Orthorhombic ZrVMo2Si4 from first principles

This crystal was built from ZrTiMo2Si4 (Pmm2; itself made from TiSi by substitution) by replacing Ti by V.

Method
We optimised the atoms and lattice with plane-wave PBE in GPAW, keeping the symmetry. For comparison we relaxed it with PBEsol (VASP).

Computing times, on virtual CPUs of a shared server
Method | k-points | One run
PBE (GPAW) | 11×4×7 | 2.6 min on 6 CPUs
PBEsol (VASP) | 11×4×7 | not given
One run is the wall time to compute the 8-atom cell from scratch, at fixed geometry with those k-points, plus any analysis of its bands, orbitals and charges, which differs between methods.

The density of states is a broadened average over interpolated bands, and can be 20% or more from the value at the Fermi level itself.

Structure
The crystal is orthorhombic (Pmm2). Its primitive cell in fractional coordinates:
a, b, c = 3.013, 7.842, 5.218 Å; α, β, γ = 90°, 90°, 90°
Si 0 0.7452 0.6178
Si 0 0.2548 0.6178
Si 0.5 0.2654 0.1488
Si 0.5 0.7346 0.1488
V 0.5 0 0.4673
Zr 0 0 0.9687
Mo 0 0.5 0.9652
Mo 0.5 0.5 0.4716

Properties
Property | PBE | PBEsol
Formation energy (eV/atom) | −0.279 | −0.343
Volume per atom (Å³) | 15.41 | 14.97
Density of states at E_F (states/eV per atom) | 0.59 | 0.57

It has no band gap in PBE, and the states at the Fermi level are mainly Mo d and V d. Local-orbital optB88-vdW in the program CP2K disagrees on the formation energy, giving −0.156 eV/atom. The machine-learned potential MACE-MPA-0 has no result, as it relaxes the parent to another structure.